Relaxed structures: Sc5InN6

Biaxial strain was applied to Sc5InN6 in the (001) plane. Positive strain is tensile. Indices refer to the conventional cell of the ordered crystal (C2/m). On the cubic axes of the simpler crystal in which Sc and In aren't told apart, (001) is of the type {511}. The atoms and the rest of the lattice relaxed, so that the only stress is the imposed one.

Sc5InN6 (C2/m), +1% biaxial strain in the (001) plane, relaxed in PBEsol (Quantum ESPRESSO):
{"group": "C2/m", "cell": {"a": 16.568, "b": 3.219, "c": 5.487, "beta": 108.91}, "sites": [["In", "2b", 0, 0.5, 0], ["N", "4i", 0.0849, 0.5, 0.7418], ["N", "4i", 0.0879, 0, 0.2626], ["N", "4i", 0.2486, 0.5, 0.2455], ["Sc", "2c", 0, 0, 0.5], ["Sc", "4i", 0.1669, 0.5, 0.5], ["Sc", "4i", 0.1675, 0, 0.0006]]}

Sc5InN6 (C2/m), +2% biaxial strain in the (001) plane, relaxed in PBEsol (Quantum ESPRESSO):
{"group": "C2/m", "cell": {"a": 16.607, "b": 3.251, "c": 5.469, "beta": 108.09}, "sites": [["In", "2b", 0, 0.5, 0], ["N", "4i", 0.0846, 0.5, 0.7427], ["N", "4i", 0.0884, 0, 0.2644], ["N", "4i", 0.2485, 0.5, 0.245], ["Sc", "2c", 0, 0, 0.5], ["Sc", "4i", 0.1668, 0.5, 0.5], ["Sc", "4i", 0.1677, 0, 0.0016]]}

Sc5InN6 (C2/m), +3% biaxial strain in the (001) plane, relaxed in PBEsol (Quantum ESPRESSO):
{"group": "C2/m", "cell": {"a": 16.641, "b": 3.283, "c": 5.453, "beta": 107.26}, "sites": [["In", "2b", 0, 0.5, 0], ["N", "4i", 0.0842, 0.5, 0.7438], ["N", "4i", 0.089, 0, 0.2667], ["N", "4i", 0.2484, 0.5, 0.2444], ["Sc", "2c", 0, 0, 0.5], ["Sc", "4i", 0.1666, 0.5, 0.5001], ["Sc", "4i", 0.168, 0, 0.0029]]}

Sc5InN6 (C2/m), +3% biaxial strain in the (001) plane, other dimensions held, relaxed in PBEsol (Quantum ESPRESSO):
{"group": "C2/m", "cell": {"a": 16.827, "b": 3.283, "c": 5.526, "beta": 108.35}, "sites": [["In", "2b", 0, 0.5, 0], ["N", "4i", 0.0846, 0.5, 0.7422], ["N", "4i", 0.0883, 0, 0.2641], ["N", "4i", 0.2485, 0.5, 0.2448], ["Sc", "2c", 0, 0, 0.5], ["Sc", "4i", 0.1665, 0.5, 0.4995], ["Sc", "4i", 0.1679, 0, 0.0016]]}
